Relaxed structures: GdBi2O4I

In GdBi2O4I, one Gd atom in 4 was replaced by Y, Cd or La. All runs used one cell of 32 atoms, in which the atoms and the lattice relaxed.

Y substituting for Gd in GdBi2O4I (P4/mmm), 1 in 4, spin-polarized, relaxed in PBEsol (VASP):
{"group": "I4/mmm", "cell": {"a": 7.823, "c": 19.002}, "sites": [["Bi", "16m", 0.2492, 0.2492, 0.1305], ["Gd", "2b", 0, 0, 0.5], ["Gd", "4c", 0, 0.5, 0], ["I", "4d", 0, 0.5, 0.25], ["I", "4e", 0, 0, 0.2501], ["O", "16n", 0, 0.2478, 0.0724], ["O", "16n", 0, 0.2505, 0.4267], ["Y", "2a", 0, 0, 0]]}

Cd substituting for Gd in GdBi2O4I (P4/mmm), 1 in 4, spin-polarized, relaxed in PBEsol (VASP):
{"group": "I4/mmm", "cell": {"a": 7.82, "c": 19.085}, "sites": [["Bi", "16m", 0.2479, 0.2479, 0.1295], ["Cd", "2a", 0, 0, 0], ["Gd", "2b", 0, 0, 0.5], ["Gd", "4c", 0, 0.5, 0], ["I", "4d", 0, 0.5, 0.25], ["I", "4e", 0, 0, 0.2489], ["O", "16n", 0, 0.2496, 0.4274], ["O", "16n", 0, 0.2524, 0.0739]]}

La substituting for Gd in GdBi2O4I (P4/mmm), 1 in 4, spin-polarized, relaxed in PBEsol (VASP):
{"group": "I4/mmm", "cell": {"a": 7.872, "c": 19.041}, "sites": [["Bi", "16m", 0.2478, 0.2478, 0.3688], ["Gd", "2b", 0, 0, 0.5], ["Gd", "4c", 0, 0.5, 0], ["I", "4d", 0, 0.5, 0.25], ["I", "4e", 0, 0, 0.2498], ["La", "2a", 0, 0, 0], ["O", "16n", 0, 0.2486, 0.4269], ["O", "16n", 0, 0.2561, 0.0755]]}
